Computed properties of TiTaWCo9 (P3m1)

The starting structure is that of TaCo3 (Pm-3m), with 1/3 of the Ta replaced by W and 1/3 of the Ta replaced by Ti in one ordered arrangement.

The geometry is from r2SCAN (VASP, 450 eV cutoff) under symmetry constraints. Single-point runs followed with revTPSS (VASP). Values from PBEsol (VASP) and the machine-learned potential PET-OMat-S follow a separate relaxation.

Computing times, on virtual CPUs of a shared Intel Xeon server
Method | k-points | One run
r2SCAN (VASP) | 8×8×6 | not given
r2SCAN (GPAW) | 8×8×6 | 5.3 min on 8 CPUs
PBEsol (VASP) | 8×8×6 | not given
revTPSS (VASP) | 8×8×6 | not given
PET-OMat-S | n/a | under 1 s on 1 CPU
One run is the wall time to compute the 12-atom cell from scratch, at fixed geometry with those k-points, plus any analysis of its bands, orbitals and charges, which differs between methods.

The properties listed below are for a state with no moment on Co. The density of states is a broadened average over interpolated bands, and can be 20% or more from the value at the Fermi level itself. The k-mesh alone can make changes of about 3% in the density of states, so its trend here is hardly resolved.

Method | Formation energy (eV/atom) | Volume per atom (Å³) | Bulk modulus (GPa) | Density of states within 0.4 eV of E_F (states/eV per atom)
r2SCAN | −0.031 | 11.35 | n/a | 0.83
PBEsol | −0.243 | 11.21 | n/a | 1.07
PET-OMat-S | −0.199 | 11.67 | 218 | n/a
revTPSS | n/a | n/a | n/a | 0.93

It has no band gap in r2SCAN, and the states at the Fermi level are mainly Co d.

At 0 K, PET-OMat-S finds no imaginary vibration in a supercell of 48 atoms.

Trigonal, P3m1 (No. 156), with a = 5.045 Å, c = 6.179 Å
Ti 1a (0, 0, 0.998)
Co 3d (0.5013, 0.0026, 0.004), 3d (0.3340, 0.1670, 0.665), 3d (0.1655, 0.3310, 0.331)
Ta 1b (1/3, 2/3, 0.667)
W 1c (2/3, 1/3, 0.335)